Crystal record: HoMn4P2 (P42/mnm)

The starting structure is that of TmNi4As2 (P42/mnm), with Tm replaced by Ho, Ni replaced by Mn, and As replaced by P.

Method
VASP relaxed the atoms and the lattice in PBE, with PBE PAW potentials (P, Mn_pv, Ho_3), a 520 eV cutoff, Gaussian smearing of 0.1 eV and 4×4×7 k-points along the computed cell's own vectors. The spins are collinear and spin–orbit coupling is left out, so no moment has an orbital part. An atom's moment is the part within a sphere round it, so the atoms' moments needn't add up to the cell's. In a test, such moments on V to Ni lay typically 0.2 to 0.4 μB from measured ordered moments. In a test, a search of spin orders like the one below ended with antiparallel spins for three in four known antiferromagnets, and with parallel ones for seven in eight ferromagnets.

Computing times, on virtual CPUs of a shared server
Method | k-points | Work | Runs | Total CPU time
PBE (VASP) | 4×4×7 | 1 cell of 14 atoms, relaxed | 8 | 14 h
A total includes any relaxation, mostly from another method's geometry, and further runs for band edges, spin states, other properties or references, whose cells and meshes can differ.

The 4f electrons of Ho are frozen in the core, as in Ho³⁺, so no computed moment includes theirs. By Hund's rules the free ion has 10 μB, from spin and orbit together, and a crystal's field can lower that. The PBE formation energy is against the pure elements, each relaxed by the same method, and has no fitted corrections. In a test on known compounds, such values lay typically 0.05 eV per atom from measured enthalpies, and over 0.18 in one case of ten. It doesn't show whether the crystal is stable against other compounds.

Structure
The crystal is tetragonal (P42/mnm). Its 14-atom cell in POSCAR format:
HoMn4P2
1.0
6.9919 0 0
0 6.9919 0
0 0 3.6888
P Mn Ho
4 8 2
Direct
0.7159 0.7159 0.5
0.2841 0.2841 0.5
0.2159 0.7841 0
0.7841 0.2159 0
0.5831 0.1523 0.5
0.4169 0.8477 0.5
0.0831 0.3477 0
0.9169 0.6523 0
0.1523 0.5831 0.5
0.8477 0.4169 0.5
0.3477 0.0831 0
0.6523 0.9169 0
0.5 0.5 0
0 0 0.5

Spin moments in μB, without the 4f electrons of Ho, in the same order of atoms:
PBE: 0.00 0.00 0.00 0.00 0.60 0.60 0.60 0.60 −0.60 −0.60 −0.60 −0.60 0.00 0.00

Results
Property | Method and value
Net spin moment of the 14-atom cell, without the 4f electrons of Ho | PBE gives 0.01 μB
Formation energy | PBE gives −0.705 eV/atom
Volume | PBE gives 12.88 Å³ per atom

In PBE the state given has antiparallel spins that cancel, and no gap or one of under 0.1 eV. Its spins started with sizes of 4 μB on Mn. The crystal was first relaxed from a start with parallel spins, and two other patterns of signs were then tried at that geometry. The lower lay 1 meV per atom of Mn below the first state, so it was relaxed in its turn and is the one given. The first had no atom with a moment of 0.1 μB or more, with a net moment of 0.00 μB for this cell. So small a difference leaves the true order open. The relaxation kept the symmetry of the atoms and their starting spins. Any distortions of under 0.02 Å were then averaged out.